Relaxed structures: NbNi2Al

In NbNi2Al, one Al atom in 8 was replaced by Zn, Ga or Cd. All runs used one cell of 32 atoms, in which the atoms and the lattice relaxed.

NbNi2Al (P63/mmc), relaxed in LDA (VASP):
{"group": "P6_3/mmc", "cell": {"a": 3.976, "c": 7.564}, "sites": [["Al", "2a", 0, 0, 0], ["Nb", "2c", "1/3", "2/3", 0.25], ["Ni", "4f", "1/3", "2/3", 0.5859]]}

NbNi2Al (P63/mmc), relaxed in r2SCAN+SOC (our DFT code):
{"group": "P6_3/mmc", "cell": {"a": 4.018, "c": 7.671}, "sites": [["Al", "2a", 0, 0, 0], ["Nb", "2c", "1/3", "2/3", 0.25], ["Ni", "4f", "1/3", "2/3", 0.5855]]}

Zn substituting for Al in NbNi2Al (P63/mmc), 1 in 8, relaxed in r2SCAN (our DFT code):
{"group": "P-3m1", "cell": {"a": 8.033, "c": 7.667}, "sites": [["Al", "1b", 0, 0, 0.5], ["Al", "3e", 0, 0.5, 0], ["Al", "3f", 0, 0.5, 0.5], ["Nb", "2d", "1/3", "2/3", 0.7513], ["Nb", "6i", 0.166, 0.3321, 0.2488], ["Ni", "2d", "1/3", "2/3", 0.0873], ["Ni", "2d", "1/3", "2/3", 0.4148], ["Ni", "6i", 0.1665, 0.3329, 0.5851], ["Ni", "6i", 0.1679, 0.3359, 0.9138], ["Zn", "1a", 0, 0, 0]]}

Zn substituting for Al in NbNi2Al (P63/mmc), 1 in 8, relaxed in PBEsol (our DFT code):
{"group": "P-3m1", "cell": {"a": 8.014, "c": 7.618}, "sites": [["Al", "1b", 0, 0, 0.5], ["Al", "3e", 0, 0.5, 0], ["Al", "3f", 0, 0.5, 0.5], ["Nb", "2d", "1/3", "2/3", 0.751], ["Nb", "6i", 0.1659, 0.3317, 0.2487], ["Ni", "2d", "1/3", "2/3", 0.0873], ["Ni", "2d", "1/3", "2/3", 0.4142], ["Ni", "6i", 0.1666, 0.3331, 0.5853], ["Ni", "6i", 0.1678, 0.3356, 0.9134], ["Zn", "1a", 0, 0, 0]]}

Zn substituting for Al in NbNi2Al (P63/mmc), 1 in 8, relaxed in r2SCAN+SOC (our DFT code):
{"group": "P-3m1", "cell": {"a": 8.033, "c": 7.667}, "sites": [["Al", "1b", 0, 0, 0.5], ["Al", "3e", 0, 0.5, 0], ["Al", "3f", 0, 0.5, 0.5], ["Nb", "2d", "1/3", "2/3", 0.2487], ["Nb", "6i", 0.166, 0.3321, 0.7512], ["Ni", "2d", "1/3", "2/3", 0.5852], ["Ni", "2d", "1/3", "2/3", 0.9127], ["Ni", "6i", 0.1665, 0.3329, 0.4149], ["Ni", "6i", 0.1679, 0.3359, 0.0862], ["Zn", "1a", 0, 0, 0]]}

Ga substituting for Al in NbNi2Al (P63/mmc), 1 in 8, relaxed in r2SCAN (our DFT code):
{"group": "P-3m1", "cell": {"a": 8.034, "c": 7.671}, "sites": [["Al", "1b", 0, 0, 0.5], ["Al", "3e", 0, 0.5, 0], ["Al", "3f", 0, 0.5, 0.5], ["Ga", "1a", 0, 0, 0], ["Nb", "2d", "1/3", "2/3", 0.7505], ["Nb", "6i", 0.1665, 0.333, 0.2501], ["Ni", "2d", "1/3", "2/3", 0.086], ["Ni", "2d", "1/3", "2/3", 0.4142], ["Ni", "6i", 0.1667, 0.3334, 0.5851], ["Ni", "6i", 0.1672, 0.3345, 0.9139]]}

Ga substituting for Al in NbNi2Al (P63/mmc), 1 in 8, relaxed in PBEsol (our DFT code):
{"group": "P-3m1", "cell": {"a": 8.015, "c": 7.625}, "sites": [["Al", "1b", 0, 0, 0.5], ["Al", "3e", 0, 0.5, 0], ["Al", "3f", 0, 0.5, 0.5], ["Ga", "1a", 0, 0, 0], ["Nb", "2d", "1/3", "2/3", 0.7503], ["Nb", "6i", 0.1664, 0.3328, 0.25], ["Ni", "2d", "1/3", "2/3", 0.0862], ["Ni", "2d", "1/3", "2/3", 0.4138], ["Ni", "6i", 0.1667, 0.3335, 0.5854], ["Ni", "6i", 0.1672, 0.3344, 0.9136]]}

Ga substituting for Al in NbNi2Al (P63/mmc), 1 in 8, relaxed in r2SCAN+SOC (our DFT code):
{"group": "P-3m1", "cell": {"a": 8.034, "c": 7.671}, "sites": [["Al", "1b", 0, 0, 0.5], ["Al", "3e", 0, 0.5, 0], ["Al", "3f", 0, 0.5, 0.5], ["Ga", "1a", 0, 0, 0], ["Nb", "2d", "1/3", "2/3", 0.7505], ["Nb", "6i", 0.1665, 0.333, 0.2501], ["Ni", "2d", "1/3", "2/3", 0.086], ["Ni", "2d", "1/3", "2/3", 0.4142], ["Ni", "6i", 0.1667, 0.3334, 0.5852], ["Ni", "6i", 0.1672, 0.3345, 0.9139]]}

Cd substituting for Al in NbNi2Al (P63/mmc), 1 in 8, relaxed in r2SCAN (our DFT code):
{"group": "P-3m1", "cell": {"a": 8.089, "c": 7.665}, "sites": [["Al", "1b", 0, 0, 0.5], ["Al", "3e", 0, 0.5, 0], ["Al", "3f", 0, 0.5, 0.5], ["Cd", "1a", 0, 0, 0], ["Nb", "2d", "1/3", "2/3", 0.7512], ["Nb", "6i", 0.1681, 0.3363, 0.2502], ["Ni", "2d", "1/3", "2/3", 0.0886], ["Ni", "2d", "1/3", "2/3", 0.4159], ["Ni", "6i", 0.166, 0.332, 0.5845], ["Ni", "6i", 0.1731, 0.3462, 0.9117]]}

Cd substituting for Al in NbNi2Al (P63/mmc), 1 in 8, relaxed in PBEsol (our DFT code):
{"group": "P-3m1", "cell": {"a": 8.069, "c": 7.615}, "sites": [["Al", "1b", 0, 0, 0.5], ["Al", "3e", 0, 0.5, 0], ["Al", "3f", 0, 0.5, 0.5], ["Cd", "1a", 0, 0, 0], ["Nb", "2d", "1/3", "2/3", 0.7504], ["Nb", "6i", 0.1678, 0.3356, 0.25], ["Ni", "2d", "1/3", "2/3", 0.0881], ["Ni", "2d", "1/3", "2/3", 0.4149], ["Ni", "6i", 0.1662, 0.3323, 0.5846], ["Ni", "6i", 0.1729, 0.3458, 0.9112]]}

Cd substituting for Al in NbNi2Al (P63/mmc), 1 in 8, relaxed in LDA (VASP):
{"group": "P-3m1", "cell": {"a": 8.006, "c": 7.552}, "sites": [["Al", "1b", 0, 0, 0.5], ["Al", "3e", 0, 0.5, 0], ["Al", "3f", 0, 0.5, 0.5], ["Cd", "1a", 0, 0, 0], ["Nb", "2d", "1/3", "2/3", 0.7502], ["Nb", "6i", 0.1677, 0.3354, 0.2499], ["Ni", "2d", "1/3", "2/3", 0.0882], ["Ni", "2d", "1/3", "2/3", 0.4145], ["Ni", "6i", 0.1662, 0.3324, 0.5846], ["Ni", "6i", 0.1731, 0.3462, 0.9108]]}

Cd substituting for Al in NbNi2Al (P63/mmc), 1 in 8, relaxed in r2SCAN+SOC (our DFT code):
{"group": "P-3m1", "cell": {"a": 8.089, "c": 7.665}, "sites": [["Al", "1b", 0, 0, 0.5], ["Al", "3e", 0, 0.5, 0], ["Al", "3f", 0, 0.5, 0.5], ["Cd", "1a", 0, 0, 0], ["Nb", "2d", "1/3", "2/3", 0.2488], ["Nb", "6i", 0.1681, 0.3362, 0.7498], ["Ni", "2d", "1/3", "2/3", 0.5841], ["Ni", "2d", "1/3", "2/3", 0.9114], ["Ni", "6i", 0.166, 0.332, 0.4155], ["Ni", "6i", 0.1731, 0.3462, 0.0883]]}
